Relaxed structures: Y3TiFe8

In Y3TiFe8, one Fe atom in 24 (site 2 of 4) was replaced by Al, Ni or Zn. All runs used one cell of 36 atoms, in which the atoms and the lattice relaxed.

Y3TiFe8 (Cm), spin-polarized, relaxed in r2SCAN (doubtful):
{"group": "Cm", "cell": {"a": 8.869, "b": 5.123, "c": 8.866, "beta": 109.49}, "sites": [["Fe", "2a", 0.0629, 0.5, 0.1849], ["Fe", "2a", 0.0658, 0, 0.6985], ["Fe", "2a", 0.3138, 0, 0.9413], ["Fe", "2a", 0.3143, 0.5, 0.4429], ["Fe", "4b", 0.311, 0.2519, 0.1849], ["Fe", "4b", 0.3164, 0.2507, 0.6986], ["Ti", "2a", 0.1276, 0.5, 0.883], ["Y", "2a", 0.0001, 0, 0.0002], ["Y", "2a", 0.0038, 0.5, 0.5114], ["Y", "2a", 0.1264, 0, 0.3793]]}

Y3TiFe8 (Cm), spin-polarized, relaxed in PBEsol (doubtful):
{"group": "Cm", "cell": {"a": 8.591, "b": 4.959, "c": 8.602, "beta": 109.45}, "sites": [["Fe", "2a", 0.0633, 0.5, 0.184], ["Fe", "2a", 0.0664, 0, 0.7003], ["Fe", "2a", 0.3136, 0, 0.9407], ["Fe", "2a", 0.3141, 0.5, 0.4424], ["Fe", "4b", 0.3104, 0.2529, 0.184], ["Fe", "4b", 0.317, 0.2505, 0.7004], ["Ti", "2a", 0.1272, 0.5, 0.8811], ["Y", "2a", 0.0003, 0, 0.0008], ["Y", "2a", 0.0036, 0.5, 0.5109], ["Y", "2a", 0.1265, 0, 0.3796]]}

Al substituting for Fe (site 2 of 4) in Y3TiFe8 (Cm), 1 in 24, spin-polarized, relaxed in r2SCAN (doubtful):
36
Lattice="0.0023 8.8914 -0.0006 7.7037 4.4477 -0.0013 -2.5668 -1.482 -8.3998" pbc="T T T"
Fe -0.001 -0.001 -7.908
Fe 2.564 4.456 -7.908
Fe 5.143 8.884 -7.909
Ti 2.567 1.482 -7.425
Ti 0.002 5.928 -7.417
Ti 5.137 5.929 -7.418
Fe -1.264 -0.73 -5.911
Fe -0.002 1.487 -5.867
Fe -1.275 3.705 -5.866
Fe 1.283 3.701 -5.867
Fe 3.832 3.721 -5.911
Fe 2.573 5.934 -5.867
Fe 1.289 8.147 -5.868
Fe 3.849 8.152 -5.868
Fe 5.141 10.35 -5.912
Y 2.539 1.466 -4.31
Y 0.032 5.911 -4.305
Y 5.137 5.964 -4.306
Fe 0.001 2.965 -3.72
Al 5.138 2.966 -3.723
Fe 2.57 7.41 -3.72
Y 0.032 0.018 -3.178
Y 2.539 4.463 -3.178
Y 5.137 8.859 -3.178
Fe 1.278 2.231 -1.559
Fe -0.002 4.435 -1.559
Fe 1.293 6.675 -1.559
Fe 3.842 6.673 -1.56
Fe 6.429 6.673 -1.56
Fe 2.573 8.883 -1.56
Fe 3.855 2.226 -1.496
Fe 5.134 4.451 -1.5
Fe 6.424 11.112 -1.5
Y 0.001 0.001 -0.007
Y 2.566 4.448 0
Y 5.137 8.889 -0.001

Al substituting for Fe (site 2 of 4) in Y3TiFe8 (Cm), 1 in 24, spin-polarized, relaxed in PBEsol (doubtful):
36
Lattice="-0.0006 8.6186 0.0005 7.463 4.3088 0.0009 -2.4884 -1.4367 -8.1466" pbc="T T T"
Fe 0.001 0 -7.664
Fe 2.485 4.311 -7.664
Fe 4.976 8.615 -7.664
Ti 2.481 1.432 -7.168
Ti 0.006 5.742 -7.181
Ti 4.975 5.752 -7.181
Fe -1.233 -0.712 -5.739
Fe -0.006 1.44 -5.705
Fe -1.235 3.593 -5.704
Fe 1.245 3.582 -5.705
Fe 3.716 3.598 -5.738
Fe 2.493 5.752 -5.703
Fe 1.243 7.894 -5.705
Fe 3.723 7.906 -5.704
Fe 4.974 10.038 -5.737
Y 2.46 1.42 -4.173
Y 0.026 5.73 -4.179
Y 4.975 5.776 -4.178
Fe -0.001 2.872 -3.604
Al 4.975 2.872 -3.609
Fe 2.486 7.182 -3.603
Y 0.028 0.016 -3.082
Y 2.458 4.326 -3.08
Y 4.975 8.584 -3.079
Fe 1.232 2.163 -1.5
Fe 3.741 2.16 -1.455
Fe -0.003 4.291 -1.502
Fe 4.975 4.301 -1.456
Fe 1.254 6.475 -1.501
Fe 3.714 6.47 -1.502
Fe 6.233 6.467 -1.501
Fe 2.489 8.604 -1.5
Fe 6.212 10.777 -1.455
Y 0.004 0.002 -0.006
Y 2.483 4.312 -0.004
Y 4.975 8.613 -0.003

Ni substituting for Fe (site 2 of 4) in Y3TiFe8 (Cm), 1 in 24, spin-polarized, relaxed in r2SCAN (doubtful):
36
Lattice="0.0011 8.8579 -0.0003 7.6728 4.4299 -0.0005 -2.5572 -1.4764 -8.378" pbc="T T T"
Fe 0.001 0.001 -7.888
Fe 2.56 4.426 -7.888
Fe 5.114 8.862 -7.888
Ti 2.559 1.477 -7.401
Ti 0 5.907 -7.389
Ti 5.116 5.905 -7.389
Fe -1.27 -0.733 -5.86
Fe 3.831 3.696 -5.861
Fe 5.117 10.327 -5.861
Fe -0.002 1.479 -5.847
Fe -1.276 3.691 -5.846
Fe 1.277 3.689 -5.847
Fe 2.56 5.907 -5.846
Fe 1.281 8.117 -5.847
Fe 3.835 8.119 -5.847
Y 2.565 1.481 -4.289
Y -0.006 5.909 -4.283
Y 5.115 5.898 -4.284
Fe 0.001 2.953 -3.708
Ni 5.115 2.953 -3.713
Fe 2.559 7.382 -3.708
Y -0.01 -0.006 -3.179
Y 2.569 4.423 -3.178
Y 5.116 8.872 -3.178
Fe 1.273 2.224 -1.556
Fe -0.003 4.419 -1.556
Fe 3.826 6.646 -1.556
Fe 6.405 6.647 -1.555
Fe 1.287 6.651 -1.555
Fe 2.564 8.849 -1.556
Fe 3.837 2.215 -1.546
Fe 5.115 4.428 -1.545
Fe 6.394 11.073 -1.546
Y 0.004 0.002 -0.006
Y 2.554 4.432 -0.001
Y 5.116 8.854 -0.001

Ni substituting for Fe (site 2 of 4) in Y3TiFe8 (Cm), 1 in 24, spin-polarized, relaxed in PBEsol (doubtful):
36
Lattice="0.0019 8.5738 0.0005 7.428 4.2885 0.0011 -2.4769 -1.43 -8.1579" pbc="T T T"
Fe 0.002 0.001 -7.674
Fe 2.471 4.291 -7.674
Fe 4.953 8.569 -7.673
Ti 2.474 1.428 -7.181
Ti 0.003 5.714 -7.174
Ti 4.952 5.72 -7.173
Fe -1.239 -0.715 -5.736
Fe 0.003 1.432 -5.71
Fe -1.235 3.569 -5.71
Fe 1.234 3.572 -5.709
Fe 3.714 3.573 -5.735
Fe 2.475 5.72 -5.709
Fe 1.243 7.86 -5.709
Fe 3.713 7.857 -5.709
Fe 4.953 10.004 -5.734
Y 2.48 1.432 -4.167
Y -0.004 5.719 -4.164
Y 4.952 5.711 -4.164
Fe -0.001 2.859 -3.61
Ni 4.952 2.859 -3.613
Fe 2.477 7.144 -3.609
Y -0.01 -0.006 -3.102
Y 2.486 4.281 -3.099
Y 4.952 8.587 -3.099
Fe 1.225 2.151 -1.509
Fe 3.73 2.154 -1.472
Fe 0.001 4.27 -1.507
Fe 4.952 4.27 -1.473
Fe 1.252 6.437 -1.508
Fe 3.701 6.44 -1.507
Fe 6.203 6.44 -1.508
Fe 2.477 8.56 -1.508
Fe 6.175 10.727 -1.472
Y 0.005 0.003 -0.014
Y 2.472 4.29 -0.007
Y 4.953 8.569 -0.006

Zn substituting for Fe (site 2 of 4) in Y3TiFe8 (Cm), 1 in 24, spin-polarized, relaxed in r2SCAN (doubtful):
36
Lattice="0.0013 8.8742 -0.001 7.6873 4.4383 -0.002 -2.5608 -1.4785 -8.4148" pbc="T T T"
Fe 0.001 0 -7.923
Fe 2.558 4.447 -7.924
Fe 5.132 8.866 -7.925
Ti 2.561 1.478 -7.436
Ti 0.005 5.915 -7.42
Ti 5.126 5.921 -7.421
Fe -1.253 -0.724 -5.924
Fe -0.003 1.483 -5.874
Fe -1.274 3.699 -5.873
Fe 1.28 3.694 -5.875
Fe 3.818 3.716 -5.93
Fe 2.568 5.921 -5.874
Fe 1.284 8.13 -5.875
Fe 3.841 8.136 -5.876
Fe 5.128 10.322 -5.931
Y 2.544 1.469 -4.316
Y 0.023 5.904 -4.308
Y 5.126 5.942 -4.309
Fe 0.002 2.958 -3.725
Zn 5.126 2.96 -3.739
Fe 2.564 7.396 -3.726
Y 0.012 0.007 -3.185
Y 2.554 4.443 -3.186
Y 5.126 8.864 -3.187
Fe 1.278 2.225 -1.568
Fe -0.001 4.428 -1.568
Fe 1.288 6.661 -1.567
Fe 3.835 6.659 -1.569
Fe 6.414 6.66 -1.568
Fe 2.567 8.869 -1.569
Fe 3.838 2.216 -1.504
Fe 5.125 4.449 -1.501
Fe 6.416 11.088 -1.502
Y 0.007 0.004 -0.006
Y 2.557 4.44 0
Y 5.125 8.869 -0.001

Zn substituting for Fe (site 2 of 4) in Y3TiFe8 (Cm), 1 in 24, spin-polarized, relaxed in PBEsol (doubtful):
36
Lattice="0.0003 8.5914 0.0001 7.4407 4.2959 0.0003 -2.4805 -1.4321 -8.1675" pbc="T T T"
Fe 0.003 0.002 -7.684
Fe 2.476 4.299 -7.684
Fe 4.961 8.587 -7.684
Ti 2.476 1.429 -7.175
Ti 0.005 5.726 -7.195
Ti 4.962 5.733 -7.195
Fe -1.238 -0.715 -5.773
Fe 3.716 3.582 -5.768
Fe 4.96 10.019 -5.768
Fe -0.001 1.435 -5.717
Fe -1.234 3.58 -5.718
Fe 1.241 3.574 -5.717
Fe 2.483 5.733 -5.717
Fe 1.243 7.873 -5.717
Fe 3.716 7.879 -5.717
Y 2.466 1.424 -4.178
Y 0.014 5.719 -4.187
Y 4.96 5.744 -4.187
Fe -0.001 2.864 -3.615
Zn 4.96 2.864 -3.619
Fe 2.48 7.159 -3.615
Y 0.013 0.007 -3.098
Y 2.467 4.304 -3.09
Y 4.961 8.576 -3.09
Fe 1.228 2.155 -1.509
Fe 0 4.278 -1.509
Fe 1.251 6.45 -1.51
Fe 6.211 6.45 -1.51
Fe 3.705 6.452 -1.508
Fe 2.481 8.578 -1.509
Fe 3.741 2.16 -1.438
Fe 4.959 4.277 -1.444
Fe 6.183 10.748 -1.444
Y 0.005 0.003 -0.02
Y 2.474 4.3 -0.002
Y 4.961 8.584 -0.002
